Relaxed structures: LaSnAlTiO6

In LaSnAlTiO6, every Sn atom was replaced by Ca, Ge or Sr. Each began in the structure of LaSnAlTiO6, and the atoms and the lattice relaxed within its symmetry.

LaGeAlTiO6 (F-43m), held on the lattice of LaSnAlTiO6, relaxed in PBEsol (VASP):
{"group": "F-43m", "cell": {"a": 7.668}, "sites": [["Al", "4d", 0.25, 0.25, 0.75], ["Ge", "4a", 0, 0, 0], ["La", "4b", 0, 0, 0.5], ["O", "24g", 0.0033, 0.25, 0.75], ["Ti", "4c", 0.25, 0.25, 0.25]]}
